Monoclinic Ag2Au3In5 from first principles

This crystal was modelled from AgIn (Pm; itself made from Ag by substitution) by replacing 60% of the Ag by Au in an ordered pattern.

r2SCAN: meta-GGA DFT (VASP), gave the structure
PBEsol: plane-wave DFT (VASP), relaxed for itself
PET-MAD-S 1.6: machine-learned potential, relaxed for itself

Computing times, on virtual CPUs of a shared Intel Xeon server
Method | k-points | One run
r2SCAN (VASP) | 6×7×4 | 3.7 min on 6 CPUs
PBEsol (VASP) | 6×7×4 | 3.2 min on 2 CPUs
PET-MAD-S 1.6 | n/a | under 1 s on 1 CPU
One run is the wall time to compute the 10-atom cell from scratch, at fixed geometry with those k-points, plus any analysis of its bands, orbitals and charges, which differs between methods.

An atom moved by 0.8 Å as the cell relaxed, so its bonds may not be those that it was built with. The cell's proportions changed by 46% as it relaxed. The density of states is a broadened average over interpolated bands, and can be 20% or more from the value at the Fermi level itself.

The crystal is monoclinic (Pm). Its primitive cell in fractional coordinates:
a, b, c = 6.83, 3.932, 8.531 Å; α, β, γ = 90°, 108.89°, 90°
Au 0.7744 0 0.1869
Au 0.1114 0.5 0.7788
Au 0.6153 0.5 0.6215
Ag 0.3082 0 0.0229
Ag 0.8566 0 0.8593
In 0.5781 0.5 0.9426
In 0.287 0 0.6317
In 0.8945 0.5 0.4396
In 0.4858 0 0.366
In 0.0888 0.5 0.1507

Property | Method and value
Formation energy (eV/atom) | r2SCAN gives −0.137, PBEsol gives −0.110, PET-MAD-S 1.6 gives −0.130
Volume per atom (Å³) | r2SCAN gives 21.68, PBEsol gives 20.97, PET-MAD-S 1.6 gives 21.73
Density of states within 0.4 eV of E_F (states/eV per atom) | r2SCAN gives 0.32, PBEsol gives 0.33

It has no band gap in r2SCAN.

At 0 K, PET-MAD-S 1.6 finds almost no stiffness against one strain.